Relaxed structures: Zr3Ge3N8

One point defect at a time was put into Zr3Ge3N8: N vacancy (next to 1 Ge); Ge vacancy. The perfect cell has 28 atoms. Its lattice was held, and the atoms relaxed.

A neutral N vacancy (next to 1 Ge) in Zr3Ge3N8 (R3), 28-atom cell, spin-polarized, relaxed in PBEsol (VASP):
27
Lattice="4.7057 -2.7168 4.5563 -4.7057 -2.7168 4.5563 0 -5.4336 -4.5563" pbc="T T T"
N 0.004 -5.46 -4.23
N -0.011 -5.434 -1.299
Zr 1.614 -6.48 -0.719
Zr -1.684 -6.373 -0.721
Zr 0.094 -3.5 -0.666
N -0.418 -7.997 -0.248
N 1.872 -7.203 1.303
N -2.482 -6.155 1.286
N 0.636 -2.888 1.328
Zr 0.157 -8.941 1.622
Zr 2.995 -3.842 1.554
Zr -3.15 -3.742 1.572
N 4.344 -5.324 1.976
N 0.014 -5.424 2.703
Ge 1.392 -6.652 3.037
Ge -1.751 -5.968 2.999
Ge 0.373 -3.612 3.021
N 2.189 -3.331 3.532
N 0.641 -8.293 3.617
N -2.847 -4.546 3.575
N -2.295 -7.269 4.172
N 2.702 -6.45 4.297
Ge 0.421 -9.13 5.286
Ge 2.963 -3.254 5.255
Ge -3.19 -3.898 5.385
N -0.153 -5.416 5.655
N 2.284 -4.45 6.501

A neutral Ge vacancy in Zr3Ge3N8 (R3), 28-atom cell, spin-polarized, relaxed in PBEsol (VASP):
27
Lattice="4.7057 -2.7168 4.5563 -4.7057 -2.7168 4.5563 0 -5.4336 -4.5563" pbc="T T T"
N -0.029 -5.541 -4.246
N -0.059 -5.396 -1.445
Zr 1.573 -6.42 -0.909
Zr -1.752 -6.228 -0.672
Zr 0.059 -3.592 -0.568
N -0.259 -7.846 -0.306
N 2.273 -4.479 -0.347
N -1.734 -4.267 0.335
Ge -4.304 -6.531 0.801
N 1.857 -7.273 1.019
N -2.397 -6.946 1.422
N 0.909 -2.784 1.411
Zr 3.023 -3.946 1.565
N -2.145 -8.352 1.715
Zr 0.244 -8.646 1.777
N 4.436 -5.399 2.046
N -0.168 -5.282 2.432
Ge -1.767 -5.939 3.001
Ge 0.388 -3.641 3.04
N -2.882 -4.498 3.464
N 2.229 -3.709 3.505
N 0.702 -8.376 3.789
Ge -3.277 -3.937 5.165
Ge 2.93 -3.307 5.158
N -0.312 -5.214 5.829
Zr 1.501 -6.252 6.141
N 2.307 -4.377 6.527
